Relaxed structures: IrCoPt

In IrCoPt, one Ir atom in 18 was replaced by Mn, Ni or Au. All runs used one cell of 54 atoms, in which the atoms and the lattice relaxed.

IrCoPt (I4mm), spin-polarized, relaxed in r2SCAN:
{"group": "I4mm", "cell": {"a": 2.698, "c": 11.184}, "sites": [["Co", "2a", 0, 0, 0.0006], ["Ir", "2a", 0, 0, 0.3473], ["Pt", "2a", 0, 0, 0.6656]]}

IrCoPt (I4mm), spin-polarized, relaxed in PBEsol:
{"group": "I4mm", "cell": {"a": 2.676, "c": 11.089}, "sites": [["Co", "2a", 0, 0, 0.0001], ["Ir", "2a", 0, 0, 0.3476], ["Pt", "2a", 0, 0, 0.6659]]}

Mn substituting for Ir in IrCoPt (I4mm), 1 in 18, spin-polarized, relaxed in r2SCAN:
{"group": "P4mm", "cell": {"a": 8.108, "c": 11.158}, "sites": [["Co", "1a", 0, 0, 0.4987], ["Co", "1b", 0.5, 0.5, 0.0009], ["Co", "4d", 0.1748, 0.1748, 0.9991], ["Co", "4d", 0.3319, 0.3319, 0.4999], ["Co", "4e", 0, 0.3317, 0.4992], ["Co", "4f", 0.1667, 0.5, 0.9984], ["Ir", "1b", 0.5, 0.5, 0.6518], ["Ir", "4d", 0.1658, 0.1658, 0.6536], ["Ir", "4d", 0.3326, 0.3326, 0.1539], ["Ir", "4e", 0, 0.3303, 0.1519], ["Ir", "4f", 0.1659, 0.5, 0.6517], ["Mn", "1a", 0, 0, 0.1533], ["Pt", "1a", 0, 0, 0.842], ["Pt", "1b", 0.5, 0.5, 0.335], ["Pt", "4d", 0.1664, 0.1664, 0.3335], ["Pt", "4d", 0.3342, 0.3342, 0.8328], ["Pt", "4e", 0, 0.3332, 0.8351], ["Pt", "4f", 0.1663, 0.5, 0.3346]]}

Mn substituting for Ir in IrCoPt (I4mm), 1 in 18, spin-polarized, relaxed in PBEsol:
{"group": "P4mm", "cell": {"a": 8.023, "c": 11.07}, "sites": [["Co", "1a", 0, 0, 0.4994], ["Co", "1b", 0.5, 0.5, 0.0005], ["Co", "4d", 0.1658, 0.1658, 0], ["Co", "4d", 0.3339, 0.3339, 0.4999], ["Co", "4e", 0, 0.3335, 0.4995], ["Co", "4f", 0.1659, 0.5, 0.0001], ["Ir", "1b", 0.5, 0.5, 0.6539], ["Ir", "4d", 0.1667, 0.1667, 0.6524], ["Ir", "4d", 0.3322, 0.3322, 0.1516], ["Ir", "4e", 0, 0.3298, 0.1525], ["Ir", "4f", 0.1664, 0.5, 0.6522], ["Mn", "1a", 0, 0, 0.1583], ["Pt", "1a", 0, 0, 0.835], ["Pt", "1b", 0.5, 0.5, 0.3333], ["Pt", "4d", 0.1663, 0.1663, 0.3332], ["Pt", "4d", 0.3332, 0.3332, 0.8344], ["Pt", "4e", 0, 0.3332, 0.8348], ["Pt", "4f", 0.1667, 0.5, 0.3336]]}

Ni substituting for Ir in IrCoPt (I4mm), 1 in 18, spin-polarized, relaxed in r2SCAN:
{"group": "P4mm", "cell": {"a": 8.084, "c": 11.167}, "sites": [["Co", "1a", 0, 0, 0.4984], ["Co", "1b", 0.5, 0.5, 0.0003], ["Co", "4d", 0.1631, 0.1631, 0.0012], ["Co", "4d", 0.3321, 0.3321, 0.4992], ["Co", "4e", 0, 0.3326, 0.4988], ["Co", "4f", 0.1672, 0.5, 0.9997], ["Ir", "1b", 0.5, 0.5, 0.6516], ["Ir", "4d", 0.1666, 0.1666, 0.6528], ["Ir", "4d", 0.3327, 0.3327, 0.153], ["Ir", "4e", 0, 0.331, 0.1517], ["Ir", "4f", 0.1664, 0.5, 0.6527], ["Ni", "1a", 0, 0, 0.1553], ["Pt", "1a", 0, 0, 0.8349], ["Pt", "1b", 0.5, 0.5, 0.3346], ["Pt", "4d", 0.1659, 0.1659, 0.3323], ["Pt", "4d", 0.3333, 0.3333, 0.8349], ["Pt", "4e", 0, 0.3332, 0.8351], ["Pt", "4f", 0.1666, 0.5, 0.3341]]}

Ni substituting for Ir in IrCoPt (I4mm), 1 in 18, spin-polarized, relaxed in PBEsol:
{"group": "P4mm", "cell": {"a": 8.017, "c": 11.073}, "sites": [["Co", "1a", 0, 0, 0.499], ["Co", "1b", 0.5, 0.5, 0.0005], ["Co", "4d", 0.1646, 0.1646, 0.0016], ["Co", "4d", 0.3329, 0.3329, 0.4996], ["Co", "4e", 0, 0.3329, 0.4993], ["Co", "4f", 0.1668, 0.5, 0.9998], ["Ir", "1b", 0.5, 0.5, 0.652], ["Ir", "4d", 0.1666, 0.1666, 0.6526], ["Ir", "4d", 0.3326, 0.3326, 0.1523], ["Ir", "4e", 0, 0.3316, 0.1523], ["Ir", "4f", 0.1663, 0.5, 0.6523], ["Ni", "1a", 0, 0, 0.1541], ["Pt", "1a", 0, 0, 0.8353], ["Pt", "1b", 0.5, 0.5, 0.334], ["Pt", "4d", 0.1659, 0.1659, 0.3325], ["Pt", "4d", 0.3332, 0.3332, 0.8345], ["Pt", "4e", 0, 0.3332, 0.8347], ["Pt", "4f", 0.1666, 0.5, 0.334]]}

Au substituting for Ir in IrCoPt (I4mm), 1 in 18, spin-polarized, relaxed in r2SCAN (doubtful):
{"group": "P4mm", "cell": {"a": 8.108, "c": 11.204}, "sites": [["Au", "1a", 0, 0, 0.1486], ["Co", "1a", 0, 0, 0.4991], ["Co", "1b", 0.5, 0.5, 0], ["Co", "4d", 0.1751, 0.1751, 0.9976], ["Co", "4d", 0.3303, 0.3303, 0.5002], ["Co", "4e", 0, 0.3312, 0.4998], ["Co", "4f", 0.1717, 0.5, 0.9984], ["Ir", "1b", 0.5, 0.5, 0.6486], ["Ir", "4d", 0.1658, 0.1658, 0.654], ["Ir", "4d", 0.3337, 0.3337, 0.1555], ["Ir", "4e", 0, 0.3384, 0.1516], ["Ir", "4f", 0.1661, 0.5, 0.6517], ["Pt", "1a", 0, 0, 0.8382], ["Pt", "1b", 0.5, 0.5, 0.3374], ["Pt", "4d", 0.1674, 0.1674, 0.3353], ["Pt", "4d", 0.3342, 0.3342, 0.8321], ["Pt", "4e", 0, 0.3337, 0.8346], ["Pt", "4f", 0.1664, 0.5, 0.3355]]}

Au substituting for Ir in IrCoPt (I4mm), 1 in 18, spin-polarized, relaxed in PBEsol:
{"group": "P4mm", "cell": {"a": 8.043, "c": 11.097}, "sites": [["Au", "1a", 0, 0, 0.1483], ["Co", "1a", 0, 0, 0.4997], ["Co", "1b", 0.5, 0.5, 0.0004], ["Co", "4d", 0.1743, 0.1743, 0.9976], ["Co", "4d", 0.3324, 0.3324, 0.5004], ["Co", "4e", 0, 0.3325, 0.5002], ["Co", "4f", 0.1701, 0.5, 0.9991], ["Ir", "1b", 0.5, 0.5, 0.651], ["Ir", "4d", 0.1663, 0.1663, 0.6533], ["Ir", "4d", 0.3335, 0.3335, 0.1541], ["Ir", "4e", 0, 0.3378, 0.152], ["Ir", "4f", 0.1661, 0.5, 0.6521], ["Pt", "1a", 0, 0, 0.8372], ["Pt", "1b", 0.5, 0.5, 0.336], ["Pt", "4d", 0.1675, 0.1675, 0.3354], ["Pt", "4d", 0.3339, 0.3339, 0.8326], ["Pt", "4e", 0, 0.3335, 0.8345], ["Pt", "4f", 0.1666, 0.5, 0.335]]}
